Crystal record: Sr3Ca3Zn4Ga2 (P3m1)

This crystal was derived from Ca3Zn2Ga (P-3m1) by replacing 50% of the Ca by Sr in an ordered pattern.

Method
The geometry is from r2SCAN (VASP, 450 eV cutoff) under symmetry constraints. Values from PBEsol (VASP) and the machine-learned potential MACE-MPA-0 follow a separate relaxation.

Computing times, on virtual CPUs of a shared Intel Xeon server
Method | k-points | One run
r2SCAN (VASP) | 7×7×3 | not given
r2SCAN (GPAW) | 7×7×3 | 79 min on 8 CPUs
PBEsol (VASP) | 7×7×3 | not given
MACE-MPA-0 | n/a | under 1 s on 1 CPU
One run is the wall time to compute the 12-atom cell from scratch, at fixed geometry with those k-points, plus any analysis of its bands, orbitals and charges, which differs between methods.

The density of states is a broadened average over interpolated bands, and can be 20% or more from the value at the Fermi level itself.

Structure
Trigonal, P3m1 (No. 156), with a = 5.327 Å, c = 13.095 Å
Sr 1a (0, 0, 0.2488), 1c (2/3, 1/3, 0.9176), 1b (1/3, 2/3, 0.5836)
Ca 1a (0, 0, 0.7526), 1b (1/3, 2/3, 0.0822), 1c (2/3, 1/3, 0.4143)
Zn 1a (0, 0, 0.0015), 1a (0, 0, 0.5013), 1b (1/3, 2/3, 0.3304), 1c (2/3, 1/3, 0.6691)
Ga 1b (1/3, 2/3, 0.8296), 1c (2/3, 1/3, 0.1690)

Stability
At 0 K, MACE-MPA-0 finds no imaginary vibration in a supercell of 48 atoms. Its r2SCAN energy of mixing from Ca3Zn2Ga and Sr3Zn2Ga in the P-3m1 structure is +14 meV/atom.

Properties
Property | r2SCAN | PBEsol | MACE-MPA-0
Formation energy (eV/atom) | −0.276 | −0.250 | −0.279
Volume per atom (Å³) | 26.82 | 25.80 | 27.57
Bulk modulus (GPa) | n/a | n/a | 28
Density of states within 0.4 eV of E_F (states/eV per atom) | 0.58 | 0.62 | n/a

It has no band gap in r2SCAN.